Monoclinic TaNbTiCN2 from first principles

TaNbTiCN2 was derived from Ta2VCN2 (Pm; itself made from TaN by substitution) by replacing V by Ti, then making a 1 + 1 superlattice of Ta and Nb (010) planes ({0001} on the underlying hexagonal axes).

How was it computed?
The geometry is from r2SCAN (our DFT code, 500 eV cutoff) under symmetry constraints. Values from the machine-learned potential PET-OMAD-S follow a separate relaxation.

Computing times, on virtual CPUs of a shared Intel Xeon (Granite Rapids) server
Method | k-points | One run
r2SCAN (our DFT code) | 13×9×8 | 2.6 min on 2 CPUs
r2SCAN (VASP) | 13×9×8 | not given
TPSS (VASP) | 13×9×8 | not given
PET-OMAD-S | n/a | under 1 s on 1 CPU
One run is the wall time to compute the 6-atom cell from scratch, at fixed geometry with those k-points, plus any analysis of its bands, orbitals and charges, which differs between methods.

The formation energy's elemental references include diamond-cubic C. The density of states is a broadened average over interpolated bands, and can be 20% or more from the value at the Fermi level itself.

Where are the atoms?
data_TaNbTiCN2
_symmetry_space_group_name_H-M 'Pm'
_symmetry_Int_Tables_number 6
_cell_length_a 5.113
_cell_length_b 2.89
_cell_length_c 5.254
_cell_angle_alpha 90
_cell_angle_beta 119.07
_cell_angle_gamma 90
loop_
_atom_site_label
_atom_site_fract_x
_atom_site_fract_y
_atom_site_fract_z
C1 0.6012 0 0.0003
N1 0.3963 0 0.3996
N2 0.9945 0 0.6
Ti1 0.6654 0.5 0.3337
Nb1 0.0111 0 0.0009
Ta1 0.3315 0.5 0.6654

What is known of its stability?
At 0 K, PET-OMAD-S finds no imaginary vibration in a supercell of 48 atoms.

What does the calculation predict?
Method | Formation energy (eV/atom) | Volume per atom (Å³) | Bulk modulus (GPa) | Density of states within 0.4 eV of E_F (states/eV per atom)
r2SCAN | −1.054 | 11.31 | n/a | 0.40
PET-OMAD-S | −1.032 | 11.10 | 254 | n/a

It has no band gap in r2SCAN, and the states at the Fermi level are mainly Nb d, Ti d and Ta d.